Crystal record: CoNiCu2 (Imm2)

The starting structure is that of Cu (P6_3/mmc), with 1/4 of the Cu replaced by Co and 1/4 of the Cu replaced by Ni in one ordered arrangement.

The geometry is from PBEsol (GPAW, 650 eV cutoff) under symmetry constraints. Single-point runs followed with revTPSS (VASP) and PBE (VASP). Values from the machine-learned potential SevenNet-0 follow a separate relaxation.

Computing times, on virtual CPUs of a shared server
Method | k-points | One run
PBEsol (GPAW) | 14×14×14 | 10 min on 8 CPUs
PBE (VASP) | 14×14×14 | not given
revTPSS (VASP) | 14×14×14 | not given
SevenNet-0 | n/a | under 1 s on 1 CPU
One run is the wall time to compute the 4-atom cell from scratch, at fixed geometry with those k-points, plus any analysis of its bands, orbitals and charges, which differs between methods.

The density of states is a broadened average over interpolated bands, and can be 20% or more from the value at the Fermi level itself. The Fermi velocity is from interpolated bands, which at times puts it 10 to 20% too low. The spins were started parallel, and another order may lie lower. The k-mesh alone can make changes of about 3% in the density of states, so its trend here is hardly resolved.

The crystal is orthorhombic (Imm2). Its primitive cell in extended XYZ format, in Å:
4
Lattice="0 0 2.4642 4.2854 0 0 2.1427 4.1429 -1.2321" pbc="T T T"
Co 0.71 0 1.232
Ni 2.852 0 0
Cu 1.433 2.072 0
Cu 3.575 2.07 1.232

Property | PBEsol | SevenNet-0 | revTPSS | PBE
Formation energy (eV/atom) | 0.113 | 0.093 | n/a | n/a
Spin moment per atom (μB) | 0.50 | n/a | 0.53 | 0.49
Volume per atom (Å³) | 10.94 | 11.30 | n/a | n/a
Bulk modulus (GPa) | n/a | 155 | n/a | n/a
Density of states at E_F (states/eV per atom) | 1.07 | n/a | 0.62 | 0.98
Mean Fermi velocity (10⁵ m/s) | 2.5 | n/a | 3.8 | 2.6

It has no band gap in PBEsol, and the states at the Fermi level are mainly Co d and Ni d.

At 0 K, SevenNet-0 finds no imaginary vibration in a supercell of 64 atoms. In PBEsol it is unstable against its elements.